Relaxed structures: MnFe3Al4

In MnFe3Al4, one Fe atom in 12 (site 2 of 2) was replaced by Cr, Co or Ni. All runs used one cell of 32 atoms, in which the atoms and the lattice relaxed.

MnFe3Al4 (P4/mmm), spin-polarized, relaxed in r2SCAN:
{"group": "P4/mmm", "cell": {"a": 2.862, "c": 11.991}, "sites": [["Al", "2h", 0.5, 0.5, 0.1396], ["Al", "2h", 0.5, 0.5, 0.3633], ["Fe", "1b", 0, 0, 0.5], ["Fe", "2g", 0, 0, 0.2504], ["Mn", "1a", 0, 0, 0]]}

Cr substituting for Fe (site 2 of 2) in MnFe3Al4 (P4/mmm), 1 in 12, spin-polarized, relaxed in r2SCAN (doubtful):
{"group": "I4mm", "cell": {"a": 5.934, "c": 23.09}, "sites": [["Al", "8c", 0.2337, 0.2337, 0.6899], ["Al", "8c", 0.2401, 0.2401, 0.8115], ["Al", "8c", 0.2409, 0.2409, 0.568], ["Al", "8c", 0.2485, 0.2485, 0.9304], ["Cr", "2a", 0, 0, 0.13], ["Fe", "2a", 0, 0, 0.2489], ["Fe", "2a", 0, 0, 0.3696], ["Fe", "2a", 0, 0, 0.6255], ["Fe", "2a", 0, 0, 0.7514], ["Fe", "2a", 0, 0, 0.8758], ["Fe", "4b", 0, 0.5, 0.1293], ["Fe", "4b", 0, 0.5, 0.2508], ["Fe", "4b", 0, 0.5, 0.3706], ["Mn", "2a", 0, 0, 0.0016], ["Mn", "2a", 0, 0, 0.4967], ["Mn", "4b", 0, 0.5, 0.4999]]}

Cr substituting for Fe (site 2 of 2) in MnFe3Al4 (P4/mmm), 1 in 12, spin-polarized, relaxed in PBEsol:
{"group": "I4mm", "cell": {"a": 5.725, "c": 23.21}, "sites": [["Al", "8c", 0.2418, 0.2418, 0.69], ["Al", "8c", 0.2427, 0.2427, 0.5668], ["Al", "8c", 0.2479, 0.2479, 0.3119], ["Al", "8c", 0.2499, 0.2499, 0.9312], ["Cr", "2a", 0, 0, 0.1281], ["Fe", "2a", 0, 0, 0.2483], ["Fe", "2a", 0, 0, 0.3733], ["Fe", "2a", 0, 0, 0.6273], ["Fe", "2a", 0, 0, 0.7531], ["Fe", "2a", 0, 0, 0.8722], ["Fe", "4b", 0, 0.5, 0.1273], ["Fe", "4b", 0, 0.5, 0.2509], ["Fe", "4b", 0, 0.5, 0.3725], ["Mn", "2a", 0, 0, 0.498], ["Mn", "2a", 0, 0, 0.9999], ["Mn", "4b", 0, 0.5, 0.4993]]}

Co substituting for Fe (site 2 of 2) in MnFe3Al4 (P4/mmm), 1 in 12, spin-polarized, relaxed in r2SCAN (doubtful):
{"group": "I4mm", "cell": {"a": 5.723, "c": 24.42}, "sites": [["Al", "8c", 0.2487, 0.2487, 0.6825], ["Al", "8c", 0.2491, 0.2491, 0.5694], ["Al", "8c", 0.2496, 0.2496, 0.9305], ["Al", "8c", 0.2496, 0.2496, 0.3176], ["Co", "2a", 0, 0, 0.1259], ["Fe", "2a", 0, 0, 0.2494], ["Fe", "2a", 0, 0, 0.3744], ["Fe", "2a", 0, 0, 0.6257], ["Fe", "2a", 0, 0, 0.75], ["Fe", "2a", 0, 0, 0.874], ["Fe", "4b", 0, 0.5, 0.1255], ["Fe", "4b", 0, 0.5, 0.2497], ["Fe", "4b", 0, 0.5, 0.3746], ["Mn", "2a", 0, 0, 0.0006], ["Mn", "2a", 0, 0, 0.4998], ["Mn", "4b", 0, 0.5, 0.0003]]}

Co substituting for Fe (site 2 of 2) in MnFe3Al4 (P4/mmm), 1 in 12, spin-polarized, relaxed in PBEsol:
{"group": "I4mm", "cell": {"a": 5.687, "c": 23.241}, "sites": [["Al", "8c", 0.2493, 0.2493, 0.9315], ["Al", "8c", 0.2497, 0.2497, 0.3115], ["Al", "8c", 0.2497, 0.2497, 0.0685], ["Al", "8c", 0.2499, 0.2499, 0.6884], ["Co", "2a", 0, 0, 0.1276], ["Fe", "2a", 0, 0, 0.2503], ["Fe", "2a", 0, 0, 0.3728], ["Fe", "2a", 0, 0, 0.6275], ["Fe", "2a", 0, 0, 0.7502], ["Fe", "2a", 0, 0, 0.872], ["Fe", "4b", 0, 0.5, 0.1275], ["Fe", "4b", 0, 0.5, 0.25], ["Fe", "4b", 0, 0.5, 0.3724], ["Mn", "2a", 0, 0, 0.0001], ["Mn", "2a", 0, 0, 0.4998], ["Mn", "4b", 0, 0.5, 0.0002]]}

Ni substituting for Fe (site 2 of 2) in MnFe3Al4 (P4/mmm), 1 in 12, spin-polarized, relaxed in r2SCAN (doubtful):
{"group": "I4mm", "cell": {"a": 5.809, "c": 23.966}, "sites": [["Al", "8c", 0.2337, 0.2337, 0.8161], ["Al", "8c", 0.2416, 0.2416, 0.4304], ["Al", "8c", 0.2431, 0.2431, 0.6847], ["Al", "8c", 0.2485, 0.2485, 0.569], ["Fe", "2a", 0, 0, 0.2555], ["Fe", "2a", 0, 0, 0.3618], ["Fe", "2a", 0, 0, 0.6251], ["Fe", "2a", 0, 0, 0.7493], ["Fe", "2a", 0, 0, 0.8812], ["Fe", "4b", 0, 0.5, 0.1259], ["Fe", "4b", 0, 0.5, 0.2498], ["Fe", "4b", 0, 0.5, 0.3737], ["Mn", "2a", 0, 0, 0.5011], ["Mn", "2a", 0, 0, 0.999], ["Mn", "4b", 0, 0.5, 0.4998], ["Ni", "2a", 0, 0, 0.128]]}

Ni substituting for Fe (site 2 of 2) in MnFe3Al4 (P4/mmm), 1 in 12, spin-polarized, relaxed in PBEsol:
{"group": "I4mm", "cell": {"a": 5.689, "c": 23.257}, "sites": [["Al", "8c", 0.2469, 0.2469, 0.689], ["Al", "8c", 0.2475, 0.2475, 0.568], ["Al", "8c", 0.2486, 0.2486, 0.3115], ["Al", "8c", 0.249, 0.249, 0.9314], ["Fe", "2a", 0, 0, 0.2496], ["Fe", "2a", 0, 0, 0.3731], ["Fe", "2a", 0, 0, 0.6275], ["Fe", "2a", 0, 0, 0.7515], ["Fe", "2a", 0, 0, 0.8715], ["Fe", "4b", 0, 0.5, 0.1275], ["Fe", "4b", 0, 0.5, 0.25], ["Fe", "4b", 0, 0.5, 0.3723], ["Mn", "2a", 0, 0, 0.0003], ["Mn", "2a", 0, 0, 0.499], ["Mn", "4b", 0, 0.5, 0.0001], ["Ni", "2a", 0, 0, 0.1279]]}
